Relaxed structures: ZrPtSi

Biaxial strain was applied to ZrPtSi in the (001) plane. Positive strain is tensile. The atoms and the rest of the lattice relaxed, so that the only stress is the imposed one.

ZrPtSi (Pnma), +0.75% biaxial strain in the (001) plane, relaxed in PBEsol (VASP):
{"group": "Pnma", "cell": {"a": 6.633, "b": 3.916, "c": 7.497}, "sites": [["Pt", "4c", 0.1448, 0.75, 0.437], ["Si", "4c", 0.2364, 0.25, 0.622], ["Zr", "4c", 0.0237, 0.75, 0.8216]]}

ZrPtSi (Pnma), +1.5% biaxial strain in the (001) plane, relaxed in PBEsol (VASP):
{"group": "Pnma", "cell": {"a": 6.682, "b": 3.945, "c": 7.46}, "sites": [["Pt", "4c", 0.1446, 0.75, 0.4374], ["Si", "4c", 0.2365, 0.25, 0.6216], ["Zr", "4c", 0.0226, 0.75, 0.8211]]}

ZrPtSi (Pnma), +2.25% biaxial strain in the (001) plane, relaxed in PBEsol (VASP):
{"group": "Pnma", "cell": {"a": 6.732, "b": 3.974, "c": 7.424}, "sites": [["Pt", "4c", 0.1446, 0.75, 0.4379], ["Si", "4c", 0.2365, 0.25, 0.6211], ["Zr", "4c", 0.0216, 0.75, 0.8205]]}

ZrPtSi (Pnma), +2.25% biaxial strain in the (001) plane, other dimensions held, relaxed in PBEsol (VASP):
{"group": "Pnma", "cell": {"a": 6.732, "b": 3.974, "c": 7.536}, "sites": [["Pt", "4c", 0.1446, 0.75, 0.4371], ["Si", "4c", 0.2363, 0.25, 0.6211], ["Zr", "4c", 0.0226, 0.75, 0.8207]]}
